Y2AlGaO6 (R-3)

Y2AlGaO6 was built from ScAlO3 (R3c; itself made from Al2O3 by substitution) by replacing Sc by Y, then replacing 50% of the Al by Ga in an ordered pattern.

Structure relaxed by PBE in the program VASP. Also run on that structure: G0W0@PBE (VASP) and r2SCAN (VASP). Relaxed separately: the machine-learned potential SevenNet-0.

Computing times, on virtual CPUs of a shared server
Method | k-points | One run
PBE (VASP) | 6×6×6 | not given
r2SCAN (VASP) | 6×6×6 | not given
HSE06@PBE (GPAW) | 4×4×4 | 4.1 min on 4 CPUs
G0W0@PBE (VASP) | 3×3×3 | not given
SevenNet-0 | n/a | under 1 s on 1 CPU
One run is the wall time to compute the 10-atom cell from scratch, at fixed geometry with those k-points, plus any analysis of its bands, orbitals and charges, which differs between methods.

The G0W0@PBE gap is rough, as its k-mesh is coarse.

The crystal is trigonal (R-3). Its primitive cell in POSCAR format:
Y2AlGaO6
1.0
2.7012 1.5596 4.3015
-2.7012 1.5596 4.3015
0 -3.1191 4.3015
O Ga Al Y
6 1 1 2
Direct
0.1819 0.007 0.6111
0.5181 0.693 0.0889
0.6111 0.1819 0.007
0.007 0.6111 0.1819
0.0889 0.5181 0.693
0.693 0.0889 0.5181
0.35 0.35 0.35
0.85 0.85 0.85
0.0949 0.0949 0.0949
0.6051 0.6051 0.6051

Y has 3 O at 2.23 Å; Al has 6 O at 1.91 Å; Ga has 6 O at 1.99 Å.

At 0 K, PBE finds it unstable against strain.

Property | Method and value
Band gap (eV) | PBE gives 4.70, G0W0@PBE gives 6.58, r2SCAN gives 5.49
Formation energy (eV/atom) | PBE gives −2.975, SevenNet-0 gives −2.996
Volume per atom (Å³) | PBE gives 10.87, SevenNet-0 gives 10.92
Harmonic-mean electron mass (m_e) | PBE gives 0.545, r2SCAN gives 0.583
Harmonic-mean hole mass (m_e) | PBE gives 1.07, r2SCAN gives 1.10
Long-wavelength refractive index | PBE gives 2.10

In PBE the gap is direct; the valence edge is mainly O p.